Relaxed structures: CdZn3S3Se

The amount of Au in CdZn3S3Se was varied, by putting it in place of one Zn atom in cells of 32 and 16 atoms. In each cell the atoms and the lattice relaxed.

Au substituting for Zn in CdZn3S3Se (R3m), 8.33% Au, relaxed in r2SCAN (VASP):
32
Lattice="0.0746 0.0431 9.6612 -7.9403 4.5259 -3.2613 -7.9162 -4.5704 3.1386" pbc="T T T"
S -5.863 1.207 -0.896
Zn -4.003 0.048 -0.059
S -10.005 -3.37 2.323
S -11.854 -0.131 2.258
S -4.043 -0.105 2.266
Se -7.932 0.019 2.456
Zn -13.776 -1.171 3.13
Zn -5.91 -1.173 3.147
Cd -3.911 2.244 3.123
Zn -9.941 -1.178 3.156
Zn -7.838 2.336 3.24
Au -2.107 -1.216 3.361
S -13.902 -1.09 5.495
S -9.752 -1.112 5.503
S -5.99 -1.061 5.519
S -7.87 2.16 5.584
Se -7.853 -4.534 5.707
S -1.765 -1.019 5.746
Se -3.899 2.261 5.718
Cd -3.899 -2.251 6.275
Zn -9.825 1.079 6.341
Zn -7.851 -2.206 6.391
Zn -5.94 1.119 6.418
S -9.979 1.12 8.666
S -7.844 -2.356 8.757
Se -3.901 -2.252 8.889
Zn -11.837 0.037 9.546
Cd -7.878 0.06 9.523
Zn -9.761 -3.387 9.64
Zn -5.925 -3.421 9.616
Cd 0.05 0.029 9.644
S -5.783 -3.339 11.979

Au substituting for Zn in CdZn3S3Se (R3m), 8.33% Au, relaxed in PBEsol (VASP):
32
Lattice="0.0633 0.0365 9.596 -7.888 4.5054 -3.2333 -7.867 -4.542 3.1294" pbc="T T T"
S -5.827 1.199 -0.883
Zn -11.837 0.003 -0.093
Zn -3.972 0.056 -0.044
S -9.937 -3.35 2.318
S -11.784 -0.121 2.26
S -4.015 -0.1 2.269
Se -7.883 0.019 2.45
Zn -13.694 -1.163 3.122
Zn -9.884 -1.168 3.145
Zn -5.873 -1.169 3.14
Cd -3.895 2.239 3.106
Zn -7.798 2.329 3.218
Au -2.099 -1.212 3.313
S -13.821 -1.08 5.472
S -9.7 -1.104 5.48
S -5.955 -1.061 5.494
S -7.827 2.153 5.552
Se -7.817 -4.513 5.678
S -1.769 -1.021 5.69
Se -3.883 2.248 5.684
Cd -3.878 -2.239 6.248
Zn -9.762 1.074 6.318
Zn -7.812 -2.194 6.355
Zn -5.911 1.108 6.378
S -9.919 1.115 8.632
S -7.803 -2.345 8.705
Se -3.88 -2.24 8.844
Cd -7.834 0.049 9.469
Zn -9.707 -3.376 9.58
Zn -5.896 -3.404 9.556
Cd 0.044 0.026 9.576
S -5.757 -3.324 11.904

Au substituting for Zn in CdZn3S3Se (R3m), 16.7% Au, relaxed in r2SCAN (VASP):
16
Lattice="4.0566 -2.2103 6.5183 -3.8864 -2.2438 6.4015 -0.1141 -4.6182 -6.5183" pbc="T T T"
Se -0.057 -4.585 -3.965
S 1.88 -5.635 -0.881
S 0.003 -2.383 -0.881
S -1.866 -5.63 -0.785
Zn 0.012 -6.795 -0.045
Zn -1.936 -3.42 -0.045
Zn 1.937 -3.434 0.006
S -0.06 -6.929 2.275
S -2.088 -3.416 2.275
S 2.101 -3.339 2.38
Cd 0.002 -4.551 3.102
Se 0.085 -4.503 5.704
Zn 0.099 -6.708 9.666
Zn -1.817 -3.388 9.666
Au 1.972 -3.414 9.878
Cd 0.181 -4.448 12.863

Au substituting for Zn in CdZn3S3Se (R3m), 16.7% Au, relaxed in PBEsol (VASP):
16
Lattice="4.0241 -2.2063 6.4667 -3.8672 -2.2327 6.3606 -0.1013 -4.5882 -6.4667" pbc="T T T"
Se -0.051 -4.559 -3.931
S 1.875 -5.606 -0.87
S 0.005 -2.368 -0.87
S -1.857 -5.602 -0.791
Zn 0.011 -6.749 -0.04
Zn -1.917 -3.41 -0.04
Zn 1.926 -3.418 0.006
S -0.052 -6.887 2.271
S -2.068 -3.396 2.271
S 2.086 -3.325 2.365
Cd 0.003 -4.528 3.09
Se 0.083 -4.482 5.674
Zn 0.093 -6.675 9.599
Zn -1.812 -3.377 9.599
Au 1.952 -3.403 9.778
Cd 0.167 -4.433 12.772
